Relaxed structures: Zr2GaC

In Zr2GaC, a fraction x of the Ga atoms was replaced by Al. Every composition used one cell of 12 atoms with 3 of these sites, and the atoms and the lattice relaxed.

Zr2GaC (C2/m), relaxed in r2SCAN (our DFT code):
{"group": "C2/m", "cell": {"a": 5.77, "b": 3.331, "c": 7.278, "beta": 105.31}, "sites": [["C", "2d", 0, 0.5, 0.5], ["Ga", "2a", 0, 0, 0], ["Zr", "4i", 0.2269, 0, 0.6811]]}

Zr2GaC (C2/m), relaxed in PBEsol (our DFT code):
{"group": "C2/m", "cell": {"a": 5.713, "b": 3.297, "c": 7.244, "beta": 105.2}, "sites": [["C", "2d", 0, 0.5, 0.5], ["Ga", "2a", 0, 0, 0], ["Zr", "4i", 0.2266, 0, 0.6804]]}

Zr2GaC (C2/m), relaxed in BEEF-vdW (VASP):
{"group": "C2/m", "cell": {"a": 5.774, "b": 3.332, "c": 7.347, "beta": 105.15}, "sites": [["C", "2d", 0, 0.5, 0.5], ["Ga", "2a", 0, 0, 0], ["Zr", "4i", 0.2261, 0, 0.679]]}

Zr2GaC (C2/m), relaxed in HSE03 (our DFT code):
{"group": "C2/m", "cell": {"a": 5.744, "b": 3.315, "c": 7.321, "beta": 105.14}, "sites": [["C", "2d", 0, 0.5, 0.5], ["Ga", "2a", 0, 0, 0], ["Zr", "4i", 0.2259, 0, 0.6783]]}

Zr2GaC (C2/m), relaxed in HSE06 (our DFT code):
{"group": "C2/m", "cell": {"a": 5.74, "b": 3.313, "c": 7.316, "beta": 105.14}, "sites": [["C", "2d", 0, 0.5, 0.5], ["Ga", "2a", 0, 0, 0], ["Zr", "4i", 0.2259, 0, 0.6784]]}

Zr2GaC (C2/m), relaxed in optB88-vdW (SIESTA):
{"group": "C2/m", "cell": {"a": 5.786, "b": 3.34, "c": 7.303, "beta": 105.27}, "sites": [["C", "2d", 0, 0.5, 0.5], ["Ga", "2a", 0, 0, 0], ["Zr", "4i", 0.2266, 0, 0.6807]]}

Zr6AlGa2C3 (C2/m), relaxed in PBEsol (our DFT code):
{"group": "C2/m", "cell": {"a": 5.705, "b": 9.878, "c": 7.326, "beta": 105.01}, "sites": [["Al", "2a", 0, 0, 0], ["C", "2d", 0, 0.5, 0.5], ["C", "4h", 0, 0.1665, 0.5], ["Ga", "4g", 0, 0.3335, 0], ["Zr", "4i", 0.2271, 0, 0.678], ["Zr", "8j", 0.2251, 0.3326, 0.6781]]}

Zr6AlGa2C3 (C2/m), relaxed in BEEF-vdW (VASP):
{"group": "C2/m", "cell": {"a": 5.765, "b": 9.982, "c": 7.408, "beta": 104.99}, "sites": [["Al", "2a", 0, 0, 0], ["C", "2d", 0, 0.5, 0.5], ["C", "4h", 0, 0.1666, 0.5], ["Ga", "4g", 0, 0.3336, 0], ["Zr", "4i", 0.2263, 0, 0.6775], ["Zr", "8j", 0.2252, 0.3329, 0.6776]]}

Zr6AlGa2C3 (C2/m), relaxed in HSE03 (our DFT code):
{"group": "C2/m", "cell": {"a": 5.738, "b": 9.935, "c": 7.387, "beta": 104.97}, "sites": [["Al", "2a", 0, 0, 0], ["C", "2d", 0, 0.5, 0.5], ["C", "4h", 0, 0.1666, 0.5], ["Ga", "4g", 0, 0.3335, 0], ["Zr", "4i", 0.2262, 0, 0.6765], ["Zr", "8j", 0.2249, 0.3329, 0.6765]]}

Zr6AlGa2C3 (C2/m), relaxed in HSE06 (our DFT code):
{"group": "C2/m", "cell": {"a": 5.734, "b": 9.93, "c": 7.382, "beta": 104.98}, "sites": [["Al", "2a", 0, 0, 0], ["C", "2d", 0, 0.5, 0.5], ["C", "4h", 0, 0.1666, 0.5], ["Ga", "4g", 0, 0.3335, 0], ["Zr", "4i", 0.2262, 0, 0.6765], ["Zr", "8j", 0.2249, 0.3329, 0.6766]]}

Zr6AlGa2C3 (C2/m), relaxed in optB88-vdW (SIESTA):
{"group": "C2/m", "cell": {"a": 5.778, "b": 10.005, "c": 7.39, "beta": 105.07}, "sites": [["Al", "2a", 0, 0, 0], ["C", "2d", 0, 0.5, 0.5], ["C", "4h", 0, 0.1665, 0.5], ["Ga", "4g", 0, 0.3334, 0], ["Zr", "4i", 0.227, 0, 0.6782], ["Zr", "8j", 0.2253, 0.3328, 0.6783]]}

Zr6Al2GaC3 (C2/m), relaxed in PBEsol (our DFT code):
{"group": "C2/m", "cell": {"a": 5.7, "b": 9.868, "c": 7.402, "beta": 104.82}, "sites": [["Al", "4g", 0, 0.1668, 0], ["C", "2c", 0, 0, 0.5], ["C", "4h", 0, 0.3332, 0.5], ["Ga", "2b", 0, 0.5, 0], ["Zr", "4i", 0.2239, 0.5, 0.6761], ["Zr", "8j", 0.2256, 0.166, 0.6759]]}

Zr6Al2GaC3 (C2/m), relaxed in BEEF-vdW (VASP):
{"group": "C2/m", "cell": {"a": 5.756, "b": 9.966, "c": 7.466, "beta": 104.85}, "sites": [["Al", "4g", 0, 0.1667, 0], ["C", "2c", 0, 0, 0.5], ["C", "4h", 0, 0.3332, 0.5], ["Ga", "2b", 0, 0.5, 0], ["Zr", "4i", 0.2244, 0.5, 0.6762], ["Zr", "8j", 0.2255, 0.1663, 0.6761]]}

Zr6Al2GaC3 (C2/m), relaxed in HSE03 (our DFT code):
{"group": "C2/m", "cell": {"a": 5.733, "b": 9.926, "c": 7.449, "beta": 104.82}, "sites": [["Al", "4g", 0, 0.1667, 0], ["C", "2c", 0, 0, 0.5], ["C", "4h", 0, 0.3333, 0.5], ["Ga", "2b", 0, 0.5, 0], ["Zr", "4i", 0.2239, 0.5, 0.6749], ["Zr", "8j", 0.2252, 0.1662, 0.6749]]}

Zr6Al2GaC3 (C2/m), relaxed in HSE06 (our DFT code):
{"group": "C2/m", "cell": {"a": 5.73, "b": 9.921, "c": 7.444, "beta": 104.82}, "sites": [["Al", "4g", 0, 0.1667, 0], ["C", "2c", 0, 0, 0.5], ["C", "4h", 0, 0.3333, 0.5], ["Ga", "2b", 0, 0.5, 0], ["Zr", "4i", 0.2239, 0.5, 0.6749], ["Zr", "8j", 0.2252, 0.1662, 0.6749]]}

Zr2AlC (C2/m), relaxed in r2SCAN (our DFT code):
{"group": "C2/m", "cell": {"a": 5.745, "b": 3.316, "c": 7.515, "beta": 104.73}, "sites": [["Al", "2a", 0, 0, 0], ["C", "2d", 0, 0.5, 0.5], ["Zr", "4i", 0.2247, 0, 0.6746]]}

Zr2AlC (C2/m), relaxed in PBEsol (our DFT code):
{"group": "C2/m", "cell": {"a": 5.695, "b": 3.287, "c": 7.473, "beta": 104.66}, "sites": [["Al", "2a", 0, 0, 0], ["C", "2d", 0, 0.5, 0.5], ["Zr", "4i", 0.2244, 0, 0.6741]]}

Zr2AlC (C2/m), relaxed in BEEF-vdW (VASP):
{"group": "C2/m", "cell": {"a": 5.747, "b": 3.317, "c": 7.521, "beta": 104.71}, "sites": [["Al", "2a", 0, 0, 0], ["C", "2d", 0, 0.5, 0.5], ["Zr", "4i", 0.2247, 0, 0.6749]]}

Zr2AlC (C2/m), relaxed in HSE03 (our DFT code):
{"group": "C2/m", "cell": {"a": 5.728, "b": 3.306, "c": 7.508, "beta": 104.69}, "sites": [["Al", "2a", 0, 0, 0], ["C", "2d", 0, 0.5, 0.5], ["Zr", "4i", 0.2242, 0, 0.6734]]}

Zr2AlC (C2/m), relaxed in HSE06 (our DFT code):
{"group": "C2/m", "cell": {"a": 5.726, "b": 3.305, "c": 7.503, "beta": 104.69}, "sites": [["Al", "2a", 0, 0, 0], ["C", "2d", 0, 0.5, 0.5], ["Zr", "4i", 0.2242, 0, 0.6734]]}
